Tetragonal Mn2SeTe from first principles

The starting structure is that of FeSe (P4/nmm), with Fe replaced by Mn and half of the Se replaced by Te in one ordered arrangement.

How was it computed?
rev-vdW-DF2: plane-wave DFT (VASP), gave the structure

Computing times, on virtual CPUs of a shared server
Method | k-points | One run
rev-vdW-DF2 (VASP) | 11×11×7 | 81 s on 4 CPUs
One run is the wall time to compute the 4-atom cell from scratch, at fixed geometry with those k-points, plus any analysis of its bands, orbitals and charges, which differs between methods.

The density of states is a broadened average over interpolated bands, and can be 20% or more from the value at the Fermi level itself. The formation energy's elemental references include antiferromagnetic fcc Mn. The Fermi velocity is from interpolated bands, which at times puts it 10 to 20% too low. Bulk Mn2SeTe was computed with parallel spins. At its relaxed geometry under rev-vdW-DF2, the lower of two antiparallel starts ends within 15 meV per magnetic atom, so the true order is left open.

Where are the atoms?
The crystal is tetragonal (P4mm). Its primitive cell in JSON:
{"lattice_angstrom": [[3.6287, 0.0, 0.0], [0.0, 3.6287, 0.0], [0.0, 0.0, 6.0961]], "species": ["Mn", "Mn", "Se", "Te"], "fractional": [[0.5, 0.0, 0.0104], [0.0, 0.5, 0.0104], [0.5, 0.5, 0.263], [0.0, 0.0, 0.7161]]}

What does the calculation predict?
Property | rev-vdW-DF2
Formation energy (eV/atom) | −0.172
Spin moment per atom (μB) | 0.72
Volume per atom (Å³) | 20.07
Density of states at E_F (states/eV per atom) | 0.68
Mean Fermi velocity (10⁵ m/s) | 2.7

It has no band gap in rev-vdW-DF2, and the states at the Fermi level are mainly Mn d.